Relaxed structures: In3Ga3Al2P8

One point defect at a time was put into In3Ga3Al2P8: Al vacancy (site 1 of 2); Al-on-In antisite (site 2 of 2). The perfect cell has 64 atoms. Its lattice was held, and the atoms relaxed.

In3Ga3Al2P8 (Pmm2), relaxed in r2SCAN+D3(BJ):
{"group": "Pmm2", "cell": {"a": 3.956, "b": 7.913, "c": 11.24}, "sites": [["Al", "1d", 0.5, 0.5, 0.2398], ["Al", "1d", 0.5, 0.5, 0.7595], ["Ga", "1c", 0.5, 0, 0.76], ["Ga", "2g", 0, 0.2538, 0.9952], ["In", "1c", 0.5, 0, 0.2401], ["In", "2g", 0, 0.2556, 0.5049], ["P", "1a", 0, 0, 0.3754], ["P", "1a", 0, 0, 0.8795], ["P", "1b", 0, 0.5, 0.3583], ["P", "1b", 0, 0.5, 0.8751], ["P", "2h", 0.5, 0.2514, 0.6436], ["P", "2h", 0.5, 0.2617, 0.1125]]}

A neutral Al vacancy (site 1 of 2) in In3Ga3Al2P8 (Pmm2), 64-atom cell, relaxed in r2SCAN:
{"group": "Fmm2", "cell": {"a": 15.891, "b": 15.891, "c": 22.586}, "sites": [["Al", "4a", 0, 0, 0.2541], ["Al", "4a", 0, 0, 0.4957], ["Al", "4a", 0, 0, 0.9957], ["Al", "8d", 0.2476, 0, 0.753], ["Al", "8d", 0.2491, 0, 0.4956], ["Ga", "8b", 0.25, 0.25, 0.4943], ["Ga", "8c", 0, 0.2492, 0.4951], ["Ga", "16e", 0.1236, 0.1212, 0.8765], ["Ga", "16e", 0.1251, 0.1232, 0.3766], ["In", "8b", 0.25, 0.25, 0.2553], ["In", "8c", 0, 0.2423, 0.7559], ["In", "16e", 0.1251, 0.1231, 0.1228], ["In", "16e", 0.1254, 0.1182, 0.6246], ["P", "8c", 0, 0.1078, 0.818], ["P", "8c", 0, 0.1211, 0.3178], ["P", "8c", 0, 0.1241, 0.554], ["P", "8c", 0, 0.1249, 0.0532], ["P", "8d", 0.1209, 0, 0.6985], ["P", "8d", 0.1244, 0, 0.437], ["P", "8d", 0.1248, 0, 0.1953], ["P", "8d", 0.1256, 0, 0.9384], ["P", "16e", 0.1243, 0.2498, 0.9345], ["P", "16e", 0.1247, 0.2488, 0.6876], ["P", "16e", 0.2495, 0.1248, 0.5531], ["P", "16e", 0.2497, 0.1184, 0.8185]]}

A neutral Al vacancy (site 1 of 2) in In3Ga3Al2P8 (Pmm2), 64-atom cell, relaxed in PBEsol:
{"group": "Fmm2", "cell": {"a": 15.849, "b": 15.85, "c": 22.49}, "sites": [["Al", "4a", 0, 0, 0.2535], ["Al", "4a", 0, 0, 0.4959], ["Al", "4a", 0, 0, 0.9957], ["Al", "8d", 0.2457, 0, 0.7523], ["Al", "8d", 0.249, 0, 0.4957], ["Ga", "8b", 0.25, 0.25, 0.4941], ["Ga", "8c", 0, 0.2489, 0.4952], ["Ga", "16e", 0.1222, 0.1211, 0.8757], ["Ga", "16e", 0.1252, 0.1234, 0.3765], ["In", "8b", 0.25, 0.25, 0.2554], ["In", "8c", 0, 0.2407, 0.7568], ["In", "16e", 0.1252, 0.1166, 0.6256], ["In", "16e", 0.1253, 0.1233, 0.1228], ["P", "8c", 0, 0.1024, 0.8153], ["P", "8c", 0, 0.1214, 0.3174], ["P", "8c", 0, 0.124, 0.5546], ["P", "8c", 0, 0.1254, 0.0534], ["P", "8d", 0.1144, 0, 0.7015], ["P", "8d", 0.1245, 0, 0.4367], ["P", "8d", 0.1255, 0, 0.9381], ["P", "8d", 0.1259, 0, 0.1949], ["P", "16e", 0.1241, 0.2494, 0.9341], ["P", "16e", 0.1244, 0.2483, 0.6877], ["P", "16e", 0.2489, 0.125, 0.5534], ["P", "16e", 0.2492, 0.1183, 0.8184]]}

A neutral Al vacancy (site 1 of 2) in In3Ga3Al2P8 (Pmm2), 64-atom cell, relaxed in r2SCAN+D3(BJ):
{"group": "Fmm2", "cell": {"a": 15.822, "b": 15.825, "c": 22.48}, "sites": [["Al", "4a", 0, 0, 0.254], ["Al", "4a", 0, 0, 0.4957], ["Al", "4a", 0, 0, 0.9957], ["Al", "8d", 0.2468, 0, 0.7528], ["Al", "8d", 0.2489, 0, 0.4956], ["Ga", "8b", 0.25, 0.25, 0.4942], ["Ga", "8c", 0, 0.2491, 0.4951], ["Ga", "16e", 0.1233, 0.121, 0.8764], ["Ga", "16e", 0.1251, 0.1233, 0.3765], ["In", "8b", 0.25, 0.25, 0.2555], ["In", "8c", 0, 0.2411, 0.7562], ["In", "16e", 0.1252, 0.1231, 0.1228], ["In", "16e", 0.1253, 0.1175, 0.6249], ["P", "8c", 0, 0.1055, 0.8174], ["P", "8c", 0, 0.1215, 0.3175], ["P", "8c", 0, 0.1241, 0.554], ["P", "8c", 0, 0.1251, 0.0532], ["P", "8d", 0.1186, 0, 0.6996], ["P", "8d", 0.1244, 0, 0.4368], ["P", "8d", 0.1252, 0, 0.1953], ["P", "8d", 0.1257, 0, 0.9385], ["P", "16e", 0.1243, 0.2496, 0.9343], ["P", "16e", 0.1246, 0.2486, 0.6875], ["P", "16e", 0.2492, 0.1249, 0.5531], ["P", "16e", 0.2495, 0.1182, 0.8185]]}

A neutral Al-on-In antisite (site 2 of 2) in In3Ga3Al2P8 (Pmm2), 64-atom cell, relaxed in r2SCAN:
{"group": "Fmm2", "cell": {"a": 15.891, "b": 15.891, "c": 22.586}, "sites": [["Al", "4a", 0, 0, 0.0048], ["Al", "8b", 0.25, 0.25, 0.0051], ["Al", "8b", 0.25, 0.25, 0.2453], ["Al", "8c", 0, 0.2478, 0.005], ["Al", "8c", 0, 0.2498, 0.2453], ["Ga", "4a", 0, 0, 0.245], ["Ga", "4a", 0, 0, 0.745], ["Ga", "8d", 0.2496, 0, 0.7451], ["Ga", "16e", 0.1242, 0.1257, 0.1263], ["Ga", "16e", 0.1249, 0.1273, 0.6273], ["In", "4a", 0, 0, 0.5047], ["In", "8d", 0.248, 0, 0.0047], ["In", "16e", 0.1238, 0.1262, 0.8739], ["In", "16e", 0.1253, 0.1278, 0.3725], ["P", "8c", 0, 0.1238, 0.0652], ["P", "8c", 0, 0.1256, 0.3034], ["P", "8c", 0, 0.1257, 0.8033], ["P", "8c", 0, 0.1321, 0.5684], ["P", "8d", 0.1175, 0, 0.9415], ["P", "8d", 0.1248, 0, 0.6851], ["P", "8d", 0.1252, 0, 0.1854], ["P", "8d", 0.1262, 0, 0.4375], ["P", "16e", 0.1247, 0.2489, 0.1869], ["P", "16e", 0.1251, 0.25, 0.9457], ["P", "16e", 0.2487, 0.1254, 0.8038], ["P", "16e", 0.2499, 0.1308, 0.5686]]}

A neutral Al-on-In antisite (site 2 of 2) in In3Ga3Al2P8 (Pmm2), 64-atom cell, relaxed in PBEsol:
{"group": "Fmm2", "cell": {"a": 15.849, "b": 15.85, "c": 22.49}, "sites": [["Al", "4a", 0, 0, 0.0049], ["Al", "8b", 0.25, 0.25, 0.0049], ["Al", "8b", 0.25, 0.25, 0.2454], ["Al", "8c", 0, 0.2478, 0.0048], ["Al", "8c", 0, 0.2499, 0.2454], ["Ga", "4a", 0, 0, 0.245], ["Ga", "4a", 0, 0, 0.745], ["Ga", "8d", 0.2497, 0, 0.7452], ["Ga", "16e", 0.1242, 0.1256, 0.1263], ["Ga", "16e", 0.1249, 0.1271, 0.6273], ["In", "4a", 0, 0, 0.5047], ["In", "8d", 0.2479, 0, 0.0046], ["In", "16e", 0.1238, 0.1262, 0.8739], ["In", "16e", 0.1253, 0.1277, 0.3725], ["P", "8c", 0, 0.1239, 0.0653], ["P", "8c", 0, 0.1254, 0.3035], ["P", "8c", 0, 0.1255, 0.8035], ["P", "8c", 0, 0.1318, 0.5684], ["P", "8d", 0.1176, 0, 0.9413], ["P", "8d", 0.1248, 0, 0.6851], ["P", "8d", 0.1252, 0, 0.1854], ["P", "8d", 0.1262, 0, 0.4375], ["P", "16e", 0.1247, 0.2489, 0.1869], ["P", "16e", 0.1251, 0.25, 0.4454], ["P", "16e", 0.2487, 0.1252, 0.804], ["P", "16e", 0.25, 0.1306, 0.5686]]}

A neutral Al-on-In antisite (site 2 of 2) in In3Ga3Al2P8 (Pmm2), 64-atom cell, relaxed in r2SCAN+D3(BJ):
{"group": "Fmm2", "cell": {"a": 15.822, "b": 15.825, "c": 22.48}, "sites": [["Al", "4a", 0, 0, 0.0049], ["Al", "8b", 0.25, 0.25, 0.0051], ["Al", "8b", 0.25, 0.25, 0.2453], ["Al", "8c", 0, 0.2477, 0.005], ["Al", "8c", 0, 0.2499, 0.2452], ["Ga", "4a", 0, 0, 0.245], ["Ga", "4a", 0, 0, 0.745], ["Ga", "8d", 0.2497, 0, 0.7451], ["Ga", "16e", 0.1241, 0.1257, 0.1263], ["Ga", "16e", 0.1249, 0.1272, 0.6273], ["In", "4a", 0, 0, 0.5048], ["In", "8d", 0.248, 0, 0.0048], ["In", "16e", 0.1238, 0.1262, 0.8739], ["In", "16e", 0.1253, 0.1278, 0.3725], ["P", "8c", 0, 0.1238, 0.0653], ["P", "8c", 0, 0.1256, 0.3033], ["P", "8c", 0, 0.1256, 0.8033], ["P", "8c", 0, 0.1321, 0.5684], ["P", "8d", 0.1174, 0, 0.9415], ["P", "8d", 0.1248, 0, 0.685], ["P", "8d", 0.1252, 0, 0.1854], ["P", "8d", 0.1262, 0, 0.4374], ["P", "16e", 0.1247, 0.2489, 0.1869], ["P", "16e", 0.1251, 0.25, 0.9458], ["P", "16e", 0.2487, 0.1254, 0.8038], ["P", "16e", 0.2499, 0.1308, 0.5687]]}
